Relaxed structures: TiN

Biaxial strain was applied to TiN in the (110) plane. Positive strain is tensile. The atoms and the rest of the lattice relaxed, so that the only stress is the imposed one.

TiN (Fm-3m), -1.5% biaxial strain in the (110) plane, relaxed in PBE (VASP):
{"group": "Immm", "cell": {"a": 2.96, "b": 3.032, "c": 4.185}, "sites": [["N", "2c", 0, 0, 0.5], ["Ti", "2a", 0, 0, 0]]}

TiN (Fm-3m), -0.75% biaxial strain in the (110) plane, relaxed in PBE (VASP):
{"group": "Immm", "cell": {"a": 2.982, "b": 3.018, "c": 4.217}, "sites": [["N", "2c", 0, 0, 0.5], ["Ti", "2a", 0, 0, 0]]}

TiN (Fm-3m), +0.75% biaxial strain in the (110) plane, relaxed in PBE (VASP):
{"group": "Immm", "cell": {"a": 2.992, "b": 3.027, "c": 4.281}, "sites": [["N", "2c", 0, 0, 0.5], ["Ti", "2a", 0, 0, 0]]}

TiN (Fm-3m), +1.5% biaxial strain in the (110) plane, relaxed in PBE (VASP):
{"group": "Immm", "cell": {"a": 2.979, "b": 3.05, "c": 4.313}, "sites": [["N", "2c", 0, 0, 0.5], ["Ti", "2a", 0, 0, 0]]}

TiN (Fm-3m), +1.5% biaxial strain in the (110) plane, other dimensions held, relaxed in PBE (VASP):
{"group": "Immm", "cell": {"a": 3.005, "b": 3.05, "c": 4.313}, "sites": [["N", "2c", 0, 0, 0.5], ["Ti", "2a", 0, 0, 0]]}
